Relaxed structures: TaReSi

Films of TaReSi with (10-10) faces were cut to different thicknesses. Each has the bulk's composition, and bare surfaces. The in-plane lattice was held at the bulk's, and all atoms relaxed.

TaReSi (P-62m), relaxed in r2SCAN:
{"group": "P-62m", "cell": {"a": 6.836, "c": 3.277}, "sites": [["Re", "3g", 0, 0.7397, 0.5], ["Si", "1a", 0, 0, 0], ["Si", "2d", "1/3", "2/3", 0.5], ["Ta", "3f", 0, 0.4003, 0]]}

TaReSi (P-62m), relaxed in PBEsol:
{"group": "P-62m", "cell": {"a": 6.838, "c": 3.243}, "sites": [["Re", "3g", 0, 0.7382, 0.5], ["Si", "1a", 0, 0, 0], ["Si", "2d", "1/3", "2/3", 0.5], ["Ta", "3f", 0, 0.3993, 0]]}

TaReSi (P-62m), relaxed in r2SCAN+SOC:
{"group": "P-62m", "cell": {"a": 6.83, "c": 3.281}, "sites": [["Re", "3g", 0, 0.7397, 0.5], ["Si", "1a", 0, 0, 0], ["Si", "2d", "1/3", "2/3", 0.5], ["Ta", "3f", 0, 0.4003, 0]]}

The (10-10) surface of TaReSi (P-62m), 5.9 Å film, relaxed in r2SCAN:
9
Lattice="6.8355 0 0 0 3.2771 0 0 0 17.7293" pbc="T T F"
Ta 4.781 0 6.702
Si 0.089 1.639 6.726
Re 2.571 1.639 7.333
Ta 0.578 0 8.865
Si 3.275 0 8.865
Re 5.19 1.639 8.865
Re 2.571 1.639 10.396
Ta 4.781 0 11.027
Si 0.089 1.639 11.003

The (10-10) surface of TaReSi (P-62m), 5.9 Å film, relaxed in PBEsol:
9
Lattice="6.8379 0 0 0 3.2435 0 0 0 17.7293" pbc="T T F"
Ta 4.783 0 6.706
Si 0.088 1.622 6.724
Re 2.552 1.622 7.339
Ta 0.592 0 8.865
Si 3.295 0 8.865
Re 5.199 1.622 8.865
Re 2.552 1.622 10.39
Ta 4.783 0 11.023
Si 0.088 1.622 11.005

The (10-10) surface of TaReSi (P-62m), 5.9 Å film, relaxed in r2SCAN+SOC:
9
Lattice="6.8298 0 0 0 3.281 0 0 0 17.7293" pbc="T T F"
Ta 4.779 0 6.7
Si 0.087 1.641 6.729
Re 2.566 1.641 7.336
Ta 0.578 0 8.865
Si 3.279 0 8.865
Re 5.184 1.641 8.865
Re 2.566 1.641 10.394
Ta 4.779 0 11.029
Si 0.087 1.641 11

The (10-10) surface of TaReSi (P-62m), 11.8 Å film, relaxed in r2SCAN:
18
Lattice="6.8355 0 0 0 3.2771 0 0 0 23.6511" pbc="T T F"
Ta 4.835 0 6.709
Si 0.114 1.639 6.669
Re 2.531 1.639 7.38
Ta 0.625 0 8.784
Si 3.338 0 8.855
Re 5.168 1.639 8.86
Re 2.531 1.639 10.423
Si 0.008 1.639 10.811
Ta 4.775 0 11.227
Ta 1.357 0 12.424
Si 3.426 1.639 12.84
Re 5.949 1.639 13.228
Si 6.756 0 14.796
Re 1.75 1.639 14.791
Ta 4.043 0 14.867
Re 5.949 1.639 16.271
Ta 1.417 0 16.942
Si 3.531 1.639 16.982

The (10-10) surface of TaReSi (P-62m), 11.8 Å film, relaxed in PBEsol:
18
Lattice="6.8379 0 0 0 3.2435 0 0 0 23.6511" pbc="T T F"
Ta 4.82 0 6.71
Si 0.108 1.622 6.663
Re 2.532 1.622 7.378
Ta 0.63 0 8.776
Si 3.339 0 8.866
Re 5.176 1.622 8.854
Re 2.53 1.622 10.438
Si 0.017 1.622 10.809
Ta 4.782 0 11.211
Ta 1.363 0 12.44
Si 3.436 1.622 12.843
Re 5.949 1.622 13.213
Si 6.758 0 14.786
Re 1.757 1.622 14.797
Ta 4.048 0 14.875
Re 5.951 1.622 16.273
Ta 1.401 0 16.941
Si 3.527 1.622 16.988

The (10-10) surface of TaReSi (P-62m), 11.8 Å film, relaxed in r2SCAN+SOC:
18
Lattice="6.8298 0 0 0 3.281 0 0 0 23.6511" pbc="T T F"
Ta 4.833 0 6.712
Si 0.114 1.641 6.674
Re 2.53 1.641 7.381
Ta 0.623 0 8.788
Si 3.336 0 8.857
Re 5.163 1.641 8.864
Re 2.529 1.641 10.423
Si 0.008 1.641 10.813
Ta 4.77 0 11.228
Ta 1.355 0 12.423
Si 3.423 1.641 12.838
Re 5.943 1.641 13.228
Si 6.75 0 14.794
Re 1.748 1.641 14.788
Ta 4.037 0 14.863
Re 5.945 1.641 16.27
Ta 1.418 0 16.939
Si 3.529 1.641 16.977

The (10-10) surface of TaReSi (P-62m), 17.8 Å film, relaxed in r2SCAN:
27
Lattice="6.8355 0 0 0 3.2771 0 0 0 29.5729" pbc="T T F"
Ta 4.848 0 6.717
Si 0.126 1.639 6.681
Re 2.541 1.639 7.385
Ta 0.633 0 8.798
Si 3.348 0 8.856
Re 5.175 1.639 8.872
Re 2.535 1.639 10.422
Si 0.01 1.639 10.827
Ta 4.768 0 11.235
Ta 1.368 0 12.421
Si 3.41 1.639 12.822
Re 5.941 1.639 13.257
Ta 4.069 0 14.786
Si 6.809 0 14.786
Re 1.746 1.639 14.786
Re 5.941 1.639 16.316
Si 3.41 1.639 16.751
Ta 1.368 0 17.152
Ta 4.768 0 18.338
Si 0.01 1.639 18.746
Re 2.535 1.639 19.151
Si 3.348 0 20.717
Re 5.175 1.639 20.701
Ta 0.633 0 20.775
Re 2.541 1.639 22.187
Ta 4.848 0 22.856
Si 0.126 1.639 22.892

The (10-10) surface of TaReSi (P-62m), 17.8 Å film, relaxed in PBEsol:
27
Lattice="6.8379 0 0 0 3.2435 0 0 0 29.5729" pbc="T T F"
Ta 4.832 0 6.714
Si 0.119 1.622 6.676
Re 2.543 1.622 7.38
Ta 0.636 0 8.792
Si 3.348 0 8.862
Re 5.182 1.622 8.863
Re 2.532 1.622 10.43
Si 0.014 1.622 10.822
Ta 4.774 0 11.219
Ta 1.369 0 12.433
Si 3.417 1.622 12.817
Re 5.937 1.622 13.241
Ta 4.077 0 14.786
Si 6.811 0 14.786
Re 1.761 1.622 14.786
Re 5.937 1.622 16.332
Si 3.417 1.622 16.756
Ta 1.369 0 17.14
Ta 4.774 0 18.354
Si 0.014 1.622 18.751
Re 2.532 1.622 19.143
Si 3.348 0 20.711
Re 5.182 1.622 20.71
Ta 0.636 0 20.781
Re 2.543 1.622 22.193
Ta 4.832 0 22.859
Si 0.119 1.622 22.897

The (10-10) surface of TaReSi (P-62m), 17.8 Å film, relaxed in r2SCAN+SOC:
27
Lattice="6.8298 0 0 0 3.281 0 0 0 29.5729" pbc="T T F"
Ta 4.844 0 6.723
Si 0.125 1.641 6.688
Re 2.54 1.641 7.389
Ta 0.63 0 8.803
Si 3.344 0 8.861
Re 5.169 1.641 8.878
Re 2.531 1.641 10.426
Si 0.01 1.641 10.83
Ta 4.764 0 11.238
Ta 1.367 0 12.425
Si 3.408 1.641 12.823
Re 5.937 1.641 13.257
Ta 4.068 0 14.786
Si 6.805 0 14.786
Re 1.746 1.641 14.786
Re 5.937 1.641 16.316
Si 3.408 1.641 16.75
Ta 1.367 0 17.148
Ta 4.764 0 18.335
Si 0.01 1.641 18.743
Re 2.531 1.641 19.147
Si 3.344 0 20.712
Re 5.169 1.641 20.694
Ta 0.63 0 20.77
Re 2.54 1.641 22.184
Ta 4.844 0 22.85
Si 0.125 1.641 22.885
